Relaxed structures: In5AlP6

In In5AlP6, a fraction x of the Al atoms was replaced by Ga. Every composition used one cell of 24 atoms with 2 of these sites, and the atoms and the lattice relaxed.

In10AlGaP12 (Cm), relaxed in PBEsol (VASP):
{"group": "Cm", "cell": {"a": 14.23, "b": 8.211, "c": 12.313, "beta": 125.26}, "sites": [["Al", "2a", 0.125, 0.5, 0.9171], ["Ga", "2a", 0.1246, 0, 0.9166], ["In", "2a", 0.1226, 0, 0.5821], ["In", "2a", 0.1228, 0.5, 0.5822], ["In", "2a", 0.1267, 0.5, 0.2502], ["In", "2a", 0.127, 0, 0.2502], ["In", "4b", 0.3699, 0.2498, 0.2426], ["In", "4b", 0.375, 0.2499, 0.9172], ["In", "4b", 0.3802, 0.2499, 0.5906], ["P", "2a", 0.006, 0.5, 0.9968], ["P", "2a", 0.006, 0, 0.9968], ["P", "2a", 0.0076, 0, 0.6809], ["P", "2a", 0.0079, 0.5, 0.6812], ["P", "2a", 0.497, 0.5, 0.3289], ["P", "2a", 0.4972, 0, 0.3293], ["P", "4b", 0.2371, 0.2497, 0.9893], ["P", "4b", 0.2488, 0.2499, 0.6656], ["P", "4b", 0.2538, 0.2501, 0.3385]]}

In10AlGaP12 (Cm), relaxed in r2SCAN (VASP):
{"group": "Cm", "cell": {"a": 14.289, "b": 8.241, "c": 12.363, "beta": 125.24}, "sites": [["Al", "2a", 0.1246, 0.5, 0.9167], ["Ga", "2a", 0.1242, 0, 0.9162], ["In", "2a", 0.1227, 0, 0.5822], ["In", "2a", 0.1228, 0.5, 0.5823], ["In", "2a", 0.1268, 0.5, 0.2502], ["In", "2a", 0.127, 0, 0.2503], ["In", "4b", 0.3699, 0.2498, 0.2426], ["In", "4b", 0.375, 0.2497, 0.9171], ["In", "4b", 0.3802, 0.2498, 0.5907], ["P", "2a", 0.006, 0, 0.9968], ["P", "2a", 0.0063, 0.5, 0.9966], ["P", "2a", 0.0076, 0, 0.6809], ["P", "2a", 0.0081, 0.5, 0.6817], ["P", "2a", 0.4971, 0.5, 0.3289], ["P", "2a", 0.4972, 0, 0.3292], ["P", "4b", 0.2369, 0.2502, 0.9893], ["P", "4b", 0.2489, 0.2499, 0.6657], ["P", "4b", 0.2539, 0.2501, 0.3386]]}

In5GaP6 (Pm), relaxed in HSE06 (VASP):
{"group": "Pm", "cell": {"a": 7.143, "b": 4.117, "c": 10.098, "beta": 90.09}, "sites": [["Ga", "1a", 0.3324, 0, 0.0837], ["In", "1a", 0.0034, 0, 0.7499], ["In", "1a", 0.6634, 0, 0.4176], ["In", "1b", 0.1694, 0.5, 0.4097], ["In", "1b", 0.4971, 0.5, 0.7569], ["In", "1b", 0.8331, 0.5, 0.0831], ["P", "1a", 0.0148, 0, 0.0032], ["P", "1a", 0.3343, 0, 0.3196], ["P", "1a", 0.6653, 0, 0.6706], ["P", "1b", 0.1689, 0.5, 0.6617], ["P", "1b", 0.4858, 0.5, 0.0099], ["P", "1b", 0.8321, 0.5, 0.3342]]}

In5GaP6 (Pm), relaxed in PBEsol (VASP):
{"group": "Pm", "cell": {"a": 7.116, "b": 4.103, "c": 10.053, "beta": 90.07}, "sites": [["Ga", "1a", 0.3326, 0, 0.0834], ["In", "1a", 0.0037, 0, 0.7498], ["In", "1a", 0.6631, 0, 0.4178], ["In", "1b", 0.1696, 0.5, 0.4093], ["In", "1b", 0.497, 0.5, 0.7574], ["In", "1b", 0.833, 0.5, 0.0829], ["P", "1a", 0.0154, 0, 0.0032], ["P", "1a", 0.3343, 0, 0.319], ["P", "1a", 0.6652, 0, 0.671], ["P", "1b", 0.1692, 0.5, 0.6614], ["P", "1b", 0.4851, 0.5, 0.0105], ["P", "1b", 0.8319, 0.5, 0.3343]]}

In5GaP6 (Pm), relaxed in r2SCAN (VASP):
{"group": "Pm", "cell": {"a": 7.146, "b": 4.12, "c": 10.098, "beta": 90.08}, "sites": [["Ga", "1a", 0.3321, 0, 0.0838], ["In", "1a", 0.0039, 0, 0.7498], ["In", "1a", 0.6633, 0, 0.4177], ["In", "1b", 0.1695, 0.5, 0.4092], ["In", "1b", 0.4972, 0.5, 0.7573], ["In", "1b", 0.8329, 0.5, 0.083], ["P", "1a", 0.0154, 0, 0.0032], ["P", "1a", 0.3343, 0, 0.319], ["P", "1a", 0.6654, 0, 0.671], ["P", "1b", 0.1693, 0.5, 0.6614], ["P", "1b", 0.4849, 0.5, 0.0104], ["P", "1b", 0.8319, 0.5, 0.3343]]}
